Relaxed structures: Cd2HgZnS4

One point defect at a time was put into Cd2HgZnS4: Cd vacancy (site 2 of 2); Hg vacancy; F interstitial. The perfect cell has 32 atoms. Its lattice was held, and the atoms relaxed.

Cd2HgZnS4 (P1), relaxed in r2SCAN+rVV10:
32
Lattice="-6.7296 -6.0535 -0.0169 -5.5233 2.0178 -6.9651 1.2062 -8.0713 -6.9482" pbc="T T T"
Cd -10.993 -12.107 -13.875
Zn -7.986 -10.09 -12.183
S -5.702 -6.054 -11.791
Cd -4.948 -8.072 -10.497
Cd -4.948 -4.036 -10.497
S -9.172 -10.088 -10.167
S -9.172 -6.052 -10.167
S -2.443 -8.07 -10.15
Hg -8.607 -8.07 -8.681
Hg -1.878 -6.052 -8.664
Hg -8.607 -4.034 -8.681
S -6.083 -12.107 -8.264
S -6.083 -8.072 -8.264
S -6.083 -4.036 -8.264
Cd -5.47 -10.09 -6.91
Cd -5.47 -6.054 -6.91
Cd -5.47 -2.018 -6.91
S -2.996 -10.09 -6.361
S -2.996 -6.054 -6.361
S -9.726 -4.036 -6.377
S -2.996 -2.018 -6.361
Zn -2.462 -8.072 -5.218
Zn -9.192 -6.054 -5.235
Zn -2.462 -4.036 -5.218
S -6.908 -10.089 -4.843
S -6.908 -6.054 -4.843
S -6.908 -2.018 -4.843
Cd -6.154 -8.072 -3.549
Cd -6.154 -4.036 -3.549
S -3.649 -4.035 -3.202
Hg -3.084 -2.016 -1.716
S -0.559 -2.018 -1.299

A neutral Cd vacancy (site 2 of 2) in Cd2HgZnS4 (P1), 32-atom cell, relaxed in r2SCAN:
31
Lattice="-6.7643 -6.0847 -0.0171 -5.5521 2.0282 -6.9948 1.2122 -8.1129 -6.9777" pbc="T T T"
Zn -7.968 -10.138 -12.229
S -5.724 -6.096 -11.855
Cd -5.016 -8.187 -10.559
Cd -4.984 -4.062 -10.523
S -9.224 -10.153 -10.197
S -2.478 -8.106 -10.181
S -9.223 -6.074 -10.209
Hg -8.675 -3.923 -8.764
Hg -8.655 -8.114 -8.723
Hg -1.707 -6.108 -8.698
S -5.994 -12.173 -8.492
S -6.119 -8.08 -8.262
S -6.128 -4.049 -8.276
Cd -5.527 -14.136 -7.011
Cd -5.509 -10.211 -7.014
Cd -5.555 -6.048 -6.819
Cd -5.562 -2.05 -6.801
S -3.002 -10.151 -6.423
S -3.004 -6.081 -6.421
S -9.789 -4.052 -6.424
S -3.016 -2.018 -6.381
Zn -2.486 -8.116 -5.258
Zn -9.189 -6.068 -5.234
Zn -2.477 -4.062 -5.201
S -6.92 -10.135 -4.88
S -6.942 -5.96 -4.746
S -6.947 -2.169 -4.73
Cd -6.214 -8.042 -3.578
S -3.784 -4.064 -3.278
Hg -3.094 -2.132 -1.829
S -0.568 -2.066 -1.275

A neutral Cd vacancy (site 2 of 2) in Cd2HgZnS4 (P1), 32-atom cell, relaxed in PBEsol:
31
Lattice="-6.7081 -6.0399 -0.0152 -5.5041 2.0134 -6.9272 1.204 -8.0532 -6.9119" pbc="T T T"
Zn -7.893 -10.063 -12.114
S -5.667 -6.053 -11.743
Cd -4.967 -8.131 -10.464
Cd -4.935 -4.032 -10.423
S -9.142 -10.078 -10.09
S -2.452 -8.047 -10.076
S -9.149 -6.027 -10.102
Hg -8.591 -3.899 -8.686
Hg -8.577 -8.053 -8.64
Hg -1.698 -6.06 -8.611
S -5.938 -12.083 -8.441
S -6.066 -8.025 -8.183
S -6.076 -4.019 -8.193
Cd -5.48 -14.021 -6.952
Cd -5.467 -10.148 -6.952
Cd -5.513 -6.01 -6.751
Cd -5.516 -2.029 -6.733
S -2.978 -10.079 -6.366
S -2.98 -6.035 -6.363
S -9.706 -4.021 -6.368
S -2.99 -2.002 -6.323
Zn -2.468 -8.057 -5.209
Zn -9.108 -6.022 -5.183
Zn -2.463 -4.03 -5.143
S -6.858 -10.06 -4.83
S -6.872 -5.889 -4.681
S -6.874 -2.18 -4.664
Cd -6.166 -7.979 -3.549
S -3.776 -4.033 -3.238
Hg -3.066 -2.115 -1.81
S -0.566 -2.049 -1.263

A neutral Cd vacancy (site 2 of 2) in Cd2HgZnS4 (P1), 32-atom cell, relaxed in r2SCAN+rVV10:
31
Lattice="-6.7296 -6.0535 -0.0169 -5.5233 2.0178 -6.9651 1.2062 -8.0713 -6.9482" pbc="T T T"
Zn -7.92 -10.094 -12.176
S -5.69 -6.069 -11.811
Cd -4.989 -8.151 -10.513
Cd -4.955 -4.042 -10.479
S -9.172 -10.103 -10.15
S -9.175 -6.042 -10.168
S -2.462 -8.061 -10.134
Hg -8.611 -8.072 -8.683
Hg -1.682 -6.077 -8.652
Hg -8.632 -3.893 -8.737
S -5.935 -12.108 -8.494
S -6.083 -8.036 -8.22
S -6.101 -4.025 -8.242
Cd -5.501 -14.059 -6.994
Cd -5.48 -10.169 -6.985
Cd -5.531 -6.014 -6.778
Cd -5.535 -2.039 -6.759
S -2.981 -10.107 -6.394
S -2.985 -6.049 -6.398
S -9.739 -4.031 -6.401
S -2.996 -2.001 -6.349
Zn -2.474 -8.078 -5.241
Zn -9.134 -6.029 -5.209
Zn -2.475 -4.04 -5.176
S -6.89 -10.08 -4.858
S -6.897 -5.89 -4.7
S -6.902 -2.19 -4.684
Cd -6.185 -7.991 -3.566
S -3.815 -4.045 -3.279
Hg -3.088 -2.134 -1.83
S -0.573 -2.063 -1.271

A neutral Hg vacancy in Cd2HgZnS4 (P1), 32-atom cell, spin-polarized, relaxed in r2SCAN:
31
Lattice="-6.7643 -6.0847 -0.0171 -5.5521 2.0282 -6.9948 1.2122 -8.1129 -6.9777" pbc="T T T"
Zn -8.029 -10.129 -12.24
S -5.731 -6.105 -11.837
Cd -4.922 -4.073 -10.557
Cd -4.911 -8.118 -10.538
S -9.193 -10.256 -10.233
S -2.418 -8.008 -10.216
S -9.204 -6.132 -10.161
Hg -8.617 -8.312 -8.778
Hg -8.644 -4.038 -8.74
S -6.312 -12.162 -8.304
S -6.098 -8.113 -8.295
S -6.107 -4.062 -8.313
Cd -5.534 -14.113 -6.983
Cd -5.529 -10.212 -6.981
Cd -5.433 -6.082 -6.941
Cd -5.483 -2.036 -6.94
S -3.02 -10.13 -6.408
S -9.786 -4.052 -6.438
S -2.986 -2.048 -6.409
S -3.016 -6.083 -6.283
Zn -9.242 -6.091 -5.265
Zn -2.486 -8.097 -5.225
Zn -2.484 -4.08 -5.211
S -6.928 -6.072 -4.873
S -6.931 -2.032 -4.864
S -6.933 -10.134 -4.842
Cd -6.177 -8.097 -3.554
Cd -6.267 -4.056 -3.466
S -3.699 -4.008 -3.173
Hg -3.1 -1.843 -1.768
S -0.565 -2.022 -1.291

A neutral Hg vacancy in Cd2HgZnS4 (P1), 32-atom cell, spin-polarized, relaxed in PBEsol (doubtful):
31
Lattice="-6.7081 -6.0399 -0.0152 -5.5041 2.0134 -6.9272 1.204 -8.0532 -6.9119" pbc="T T T"
Zn -7.98 -10.043 -12.1
S -5.676 -6.057 -11.719
Cd -4.849 -4.041 -10.455
Cd -4.849 -8.055 -10.432
S -9.098 -10.218 -10.092
S -2.384 -7.925 -10.085
S -9.13 -6.082 -10.058
Hg -8.555 -8.234 -8.706
Hg -8.568 -4.014 -8.655
S -6.287 -12.074 -8.235
S -6.053 -8.053 -8.215
S -6.055 -4.036 -8.233
Cd -5.485 -13.998 -6.918
Cd -5.481 -10.145 -6.924
Cd -5.371 -6.041 -6.868
Cd -5.439 -2.021 -6.873
S -2.996 -10.049 -6.35
S -9.704 -4.019 -6.373
S -2.962 -2.037 -6.352
S -2.961 -6.037 -6.291
Zn -2.475 -8.01 -5.186
Zn -9.182 -6.052 -5.201
Zn -2.47 -4.071 -5.173
S -6.869 -10.065 -4.796
S -6.868 -6.024 -4.824
S -6.871 -2.012 -4.809
Cd -6.128 -8.038 -3.52
Cd -6.206 -4.025 -3.426
S -3.664 -3.984 -3.137
Hg -3.085 -1.851 -1.758
S -0.568 -2.003 -1.277

A neutral Hg vacancy in Cd2HgZnS4 (P1), 32-atom cell, spin-polarized, relaxed in r2SCAN+rVV10:
31
Lattice="-6.7296 -6.0535 -0.0169 -5.5233 2.0178 -6.9651 1.2062 -8.0713 -6.9482" pbc="T T T"
Zn -7.996 -10.077 -12.173
S -5.703 -6.076 -11.787
Cd -4.866 -8.072 -10.486
Cd -4.876 -4.058 -10.509
S -9.127 -10.254 -10.156
S -2.386 -7.924 -10.145
S -9.153 -6.104 -10.12
Hg -8.581 -8.276 -8.746
Hg -8.601 -4.017 -8.707
S -6.339 -12.102 -8.28
S -6.067 -8.073 -8.259
S -6.075 -4.041 -8.279
Cd -5.512 -14.028 -6.959
Cd -5.511 -10.175 -6.958
Cd -5.386 -6.051 -6.912
Cd -5.452 -2.024 -6.906
S -3.014 -10.084 -6.378
S -9.74 -4.026 -6.413
S -2.966 -2.034 -6.376
S -2.965 -6.051 -6.314
Zn -2.48 -8.043 -5.216
Zn -9.201 -6.054 -5.236
Zn -2.474 -4.073 -5.197
S -6.888 -6.036 -4.858
S -6.895 -10.088 -4.816
S -6.895 -2.016 -4.837
Cd -6.143 -8.052 -3.541
Cd -6.241 -4.034 -3.439
S -3.683 -3.982 -3.161
Hg -3.094 -1.829 -1.759
S -0.565 -2.01 -1.286

A neutral F interstitial in Cd2HgZnS4 (P1), 32-atom cell, relaxed in r2SCAN:
33
Lattice="-6.7643 -6.0847 -0.0171 -5.5521 2.0282 -6.9948 1.2122 -8.1129 -6.9777" pbc="T T T"
Zn -7.965 -10.17 -12.313
S -5.82 -6.092 -11.977
Cd -4.983 -8.077 -10.689
Cd -5.001 -4.141 -10.618
S -9.22 -10.143 -10.314
S -2.46 -8.101 -10.233
S -9.103 -6.063 -10.104
Hg -8.644 -8.168 -8.755
Hg -1.791 -6.045 -8.795
Hg -8.527 -4.03 -8.69
S -6.128 -8.147 -8.474
S -6.05 -12.105 -8.338
S -6.017 -4.106 -8.312
Cd -5.452 -6.215 -6.955
Cd -5.447 -2.011 -7.042
Cd -5.419 -10.044 -6.93
S -2.885 -10.249 -6.514
S -2.921 -5.971 -6.519
S -9.789 -4.061 -6.454
S -2.975 -2.011 -6.417
F -4.775 -8.115 -5.743
Zn -2.7 -8.099 -5.347
Zn -9.231 -6.057 -5.289
Zn -2.423 -4.042 -5.297
S -6.877 -2.055 -4.953
S -6.929 -10.187 -4.87
S -6.963 -6.025 -4.893
Cd -6.037 -8.096 -3.732
Cd -6.127 -4.045 -3.599
S -3.611 -4.087 -3.262
Hg -2.994 -2.036 -1.826
S -0.465 -2.017 -1.433
Cd -6.732 -6.067 -0.042

A neutral F interstitial in Cd2HgZnS4 (P1), 32-atom cell, relaxed in PBEsol:
33
Lattice="-6.7081 -6.0399 -0.0152 -5.5041 2.0134 -6.9272 1.204 -8.0532 -6.9119" pbc="T T T"
Zn -7.897 -10.096 -12.193
S -5.762 -6.047 -11.855
Cd -4.932 -8.019 -10.581
Cd -4.95 -4.104 -10.516
S -9.14 -10.067 -10.204
S -2.435 -8.042 -10.13
S -9.034 -6.017 -10.004
Hg -8.561 -8.102 -8.677
Hg -1.778 -6.003 -8.715
Hg -8.459 -3.999 -8.616
S -6.071 -8.088 -8.384
S -6.003 -12.024 -8.262
S -5.971 -4.067 -8.235
Cd -5.399 -1.994 -6.972
Cd -5.374 -9.988 -6.873
Cd -5.407 -6.154 -6.899
S -2.898 -5.932 -6.459
S -2.863 -10.169 -6.45
S -9.705 -4.031 -6.396
S -2.948 -1.997 -6.363
F -4.732 -8.055 -5.688
Zn -2.661 -8.039 -5.291
Zn -2.404 -4.012 -5.251
Zn -9.155 -6.014 -5.24
S -6.813 -2.039 -4.899
S -6.864 -10.109 -4.824
S -6.896 -5.986 -4.848
Cd -5.998 -8.037 -3.679
Cd -6.073 -4.02 -3.566
S -3.581 -4.055 -3.225
Hg -2.977 -2.023 -1.807
S -0.472 -2.002 -1.412
Cd -6.672 -6.024 -0.037

A neutral F interstitial in Cd2HgZnS4 (P1), 32-atom cell, relaxed in r2SCAN+rVV10:
33
Lattice="-6.7296 -6.0535 -0.0169 -5.5233 2.0178 -6.9651 1.2062 -8.0713 -6.9482" pbc="T T T"
Zn -7.924 -10.119 -12.26
S -5.796 -6.062 -11.932
Cd -4.959 -8.035 -10.645
Cd -4.975 -4.125 -10.576
S -9.174 -10.09 -10.273
S -2.451 -8.058 -10.189
S -9.047 -6.03 -10.058
Hg -1.782 -6.015 -8.759
Hg -8.61 -8.133 -8.712
Hg -8.481 -4.007 -8.644
S -6.099 -8.108 -8.439
S -6.017 -12.04 -8.306
S -5.98 -4.083 -8.276
Cd -5.418 -1.996 -7.013
Cd -5.39 -9.997 -6.9
Cd -5.427 -6.182 -6.928
S -2.867 -10.195 -6.487
S -2.905 -5.94 -6.493
S -9.742 -4.04 -6.424
S -2.959 -2 -6.384
F -4.752 -8.072 -5.717
Zn -2.684 -8.057 -5.325
Zn -9.188 -6.025 -5.265
Zn -2.411 -4.022 -5.275
S -6.929 -5.995 -4.873
S -6.841 -2.047 -4.933
S -6.892 -10.134 -4.847
Cd -5.999 -8.053 -3.711
Cd -6.088 -4.026 -3.585
S -3.587 -4.07 -3.246
Hg -2.982 -2.025 -1.82
S -0.463 -2.004 -1.431
Cd -6.698 -6.034 -0.043
